Relaxed structures: FeCo2Ge

Films of FeCo2Ge with (110) faces were cut to different thicknesses. Each has the bulk's composition, and bare surfaces. Indices refer to the conventional cell of the ordered crystal (Fm-3m). The in-plane lattice was held at the bulk's, and all atoms relaxed.

The (110) surface of FeCo2Ge (Fm-3m), 4.0 Å film, spin-polarized, relaxed in PBEsol (VASP):
8
Lattice="3.9942 0 0 0 5.6486 0 0 0 15.0032" pbc="T T F"
Ge 1.997 0 6.373
Fe 1.997 2.824 6.476
Co 0 1.363 6.641
Co 0 4.286 6.641
Co 1.997 1.461 8.362
Co 1.997 4.187 8.362
Fe 0 0 8.527
Ge 0 2.824 8.63

The (110) surface of FeCo2Ge (Fm-3m), 6.0 Å film, spin-polarized, relaxed in PBEsol (VASP):
12
Lattice="3.9942 0 0 0 5.6486 0 0 0 17.0064" pbc="T T F"
Ge 1.997 0 6.391
Fe 1.997 2.824 6.538
Co 0 1.394 6.617
Co 0 4.255 6.617
Fe 0 0 8.503
Co 1.997 1.397 8.503
Ge 0 2.824 8.503
Co 1.997 4.251 8.503
Co 0 1.394 10.39
Co 0 4.255 10.39
Fe 1.997 2.824 10.469
Ge 1.997 0 10.616

The (110) surface of FeCo2Ge (Fm-3m), 8.0 Å film, spin-polarized, relaxed in PBEsol (VASP):
16
Lattice="3.9942 0 0 0 5.6486 0 0 0 19.0096" pbc="T T F"
Ge 1.997 0 6.36
Fe 1.997 2.824 6.528
Co 0 1.373 6.636
Co 0 4.275 6.636
Fe 0 0 8.526
Co 1.997 1.393 8.495
Ge 0 2.824 8.507
Co 1.997 4.256 8.495
Ge 1.997 0 10.502
Co 0 1.431 10.515
Fe 1.997 2.824 10.483
Co 0 4.217 10.515
Co 1.997 1.451 12.374
Co 1.997 4.197 12.374
Fe 0 0 12.482
Ge 0 2.824 12.65
